Trigonal Zn2InMn3O8 from first principles

The starting structure is that of Zn2CrFe3O8 (R-3m), with Fe replaced by Mn, and Cr replaced by In.

VASP relaxed the atoms and the lattice in PBE+U, with PBE PAW potentials (O, Mn_pv, Zn, In_d), a 520 eV cutoff, Gaussian smearing of 0.05 eV, U = 3.9 eV on Mn d and 5×5×5 k-points along the computed cell's own vectors. r2SCAN was run once at that geometry, with no U, from the same starting spins. The spins are collinear and spin–orbit coupling is left out, so no moment has an orbital part. An atom's moment is the part within a sphere round it, so the atoms' moments needn't add up to the cell's. In a test, such moments on V to Ni lay typically 0.2 to 0.4 μB from measured ordered moments. In a test, a search of spin orders like the one below ended with antiparallel spins for three in four known antiferromagnets, and with parallel ones for seven in eight ferromagnets.

Computing times, on virtual CPUs of a shared Intel Xeon server
Method | k-points | Work | Runs | Total CPU time
PBE+U (VASP) | 5×5×5 | 1 cell of 14 atoms, relaxed | 6 | 2.3 h
r2SCAN (VASP) | 5×5×5 | 1 cell of 14 atoms, fixed geometry | 1 | 16 min
A total includes any relaxation, mostly from another method's geometry, and further runs for band edges, spin states, other properties or references, whose cells and meshes can differ.

A machine-learned potential finds that the relaxed structure, once disturbed, distorts and gains about 23 meV per atom or more. In a metal, r2SCAN tends to overstate moments. The PBE+U formation energy is against the pure elements, each relaxed by the same method but with no U on Mn. It includes the fitted corrections of Wang et al. (2021) that the Materials Project uses: −0.687 eV for each O and −1.668 eV for each Mn. In a test on known compounds, such values lay typically 0.05 eV per atom from measured enthalpies, and over 0.18 in one case of ten. It doesn't show whether the crystal is stable against other compounds.

The crystal is trigonal (R-3m). Its 14-atom cell in JSON:
{"lattice_angstrom": [[3.0527, 1.7625, 5.0764], [-3.0527, 1.7625, 5.0764], [0.0, -3.5249, 5.0764]], "species": ["O", "O", "O", "O", "O", "O", "O", "O", "Mn", "Mn", "Mn", "Zn", "Zn", "In"], "fractional": [[0.7489, 0.7489, 0.7489], [0.2101, 0.7503, 0.7503], [0.7503, 0.2101, 0.7503], [0.7503, 0.7503, 0.2101], [0.2511, 0.2511, 0.2511], [0.7899, 0.2497, 0.2497], [0.2497, 0.7899, 0.2497], [0.2497, 0.2497, 0.7899], [0.5, 0.0, 0.0], [0.0, 0.5, 0.0], [0.0, 0.0, 0.5], [0.3784, 0.3784, 0.3784], [0.6216, 0.6216, 0.6216], [0.0, 0.0, 0.0]]}

Spin moments in μB, in the same order of atoms:
PBE+U: 0.10 −0.06 −0.06 −0.06 0.10 −0.06 −0.06 −0.06 3.92 3.92 3.92 0.02 0.02 0.02
r2SCAN: 0.13 −0.03 −0.03 −0.03 0.13 −0.03 −0.03 −0.03 3.80 3.80 3.80 0.03 0.03 0.03

Net spin moment of the 14-atom cell: PBE+U gives 12.00 μB, r2SCAN gives 11.99 μB
Formation energy: PBE+U gives −1.900 eV/atom
Volume: PBE+U gives 11.71 Å³ per atom

In PBE+U the state given has parallel spins, and no gap or one of under 0.1 eV. Its spins started with sizes of 5 μB on Mn. The crystal was first relaxed from a start with parallel spins, and two other patterns of signs were then tried at that geometry. The first state is the one given. The nearest other had antiparallel spins that cancel, and lay 10 meV per atom of Mn above it. An order that wasn't tried may lie lower. The relaxation kept the symmetry of the atoms and their starting spins. Any distortions of under 0.02 Å were then averaged out.